Crystal record: HfNbVSi6 (P2)

HfNbVSi6 was modelled from TaNbVSi6 (P2; itself made from TaSi2 by substitution) by replacing Ta by Hf.

How was it computed?
We optimised the atoms and lattice with plane-wave PBE in VASP, keeping the symmetry. For comparison we relaxed it with the machine-learned potential SevenNet-l3i5.

Computing times, on virtual CPUs of a shared server
Method | k-points | One run
PBE (VASP) | 8×5×8 | 4.5 min on 2 CPUs
SevenNet-l3i5 | n/a | 1 s on 1 CPU
One run is the wall time to compute the 9-atom cell from scratch, at fixed geometry with those k-points, plus any analysis of its bands, orbitals and charges, which differs between methods.

The density of states is a broadened average over interpolated bands, and can be 20% or more from the value at the Fermi level itself.

Where are the atoms?
data_HfNbVSi6
_symmetry_space_group_name_H-M 'P2'
_symmetry_Int_Tables_number 3
_cell_length_a 4.762
_cell_length_b 6.599
_cell_length_c 4.805
_cell_angle_alpha 90
_cell_angle_beta 119.46
_cell_angle_gamma 90
loop_
_atom_site_label
_atom_site_fract_x
_atom_site_fract_y
_atom_site_fract_z
Si1 0.157 0.9965 0.3216
Si2 0.3253 0.6768 0.1545
Si3 0.8378 0.3266 0.153
V1 0.5 0.0011 0
Nb1 0 0.6637 0.5
Hf1 0.5 0.3353 0.5

What does the calculation predict?
Property | PBE | SevenNet-l3i5
Formation energy (eV/atom) | −0.483 | −0.495
Volume per atom (Å³) | 14.61 | 14.62
Bulk modulus (GPa) | n/a | 170
Density of states at E_F (states/eV per atom) | 0.28 | n/a

It has no band gap in PBE, and the states at the Fermi level are mainly V d and Nb d.

What is known of its stability?
At 0 K, SevenNet-l3i5 finds no imaginary vibration in a supercell of 72 atoms.